Relaxed structures: NbSiC2

In NbSiC2, every Nb atom was replaced by Ti or V. Each began in the structure of NbSiC2, and the atoms and the lattice relaxed within its symmetry.

TiSiC2 (P3m1), relaxed in r2SCAN:
{"group": "P3m1", "cell": {"a": 3.189, "c": 10.609}, "sites": [["C", "1a", 0, 0, 0.2496], ["C", "1b", "1/3", "2/3", 0.0148], ["C", "1b", "1/3", "2/3", 0.4841], ["C", "1c", "2/3", "1/3", 0.7495], ["Si", "1a", 0, 0, 0.0687], ["Si", "1b", "1/3", "2/3", 0.3061], ["Ti", "1b", "1/3", "2/3", 0.8181], ["Ti", "1c", "2/3", "1/3", 0.5571]]}

VSiC2 (P3m1), relaxed in r2SCAN:
{"group": "P3m1", "cell": {"a": 3.11, "c": 10.369}, "sites": [["C", "1a", 0, 0, 0.2488], ["C", "1b", "1/3", "2/3", 0.0081], ["C", "1b", "1/3", "2/3", 0.4908], ["C", "1c", "2/3", "1/3", 0.7528], ["Si", "1a", 0, 0, 0.0628], ["Si", "1b", "1/3", "2/3", 0.3065], ["V", "1b", "1/3", "2/3", 0.8126], ["V", "1c", "2/3", "1/3", 0.5656]]}

VSiC2 (P3m1), relaxed in PBE:
{"group": "P3m1", "cell": {"a": 3.124, "c": 10.408}, "sites": [["C", "1a", 0, 0, 0.2488], ["C", "1b", "1/3", "2/3", 0.0076], ["C", "1b", "1/3", "2/3", 0.4913], ["C", "1c", "2/3", "1/3", 0.7531], ["Si", "1a", 0, 0, 0.0626], ["Si", "1b", "1/3", "2/3", 0.3065], ["V", "1b", "1/3", "2/3", 0.8122], ["V", "1c", "2/3", "1/3", 0.5659]]}

TiSiC2 (P3m1), held on the lattice of NbSiC2, relaxed in r2SCAN:
{"group": "P3m1", "cell": {"a": 3.21, "c": 10.977}, "sites": [["C", "1a", 0, 0, 0.2495], ["C", "1b", "1/3", "2/3", 0.0153], ["C", "1b", "1/3", "2/3", 0.4824], ["C", "1c", "2/3", "1/3", 0.7488], ["Si", "1a", 0, 0, 0.0699], ["Si", "1b", "1/3", "2/3", 0.306], ["Ti", "1b", "1/3", "2/3", 0.8191], ["Ti", "1c", "2/3", "1/3", 0.5569]]}

TiSiC2 (P3m1), held on the lattice of NbSiC2, relaxed in PBE:
{"group": "P3m1", "cell": {"a": 3.219, "c": 11.018}, "sites": [["C", "1a", 0, 0, 0.2495], ["C", "1b", "1/3", "2/3", 0.0151], ["C", "1b", "1/3", "2/3", 0.4825], ["C", "1c", "2/3", "1/3", 0.7488], ["Si", "1a", 0, 0, 0.0697], ["Si", "1b", "1/3", "2/3", 0.3059], ["Ti", "1b", "1/3", "2/3", 0.8192], ["Ti", "1c", "2/3", "1/3", 0.5573]]}
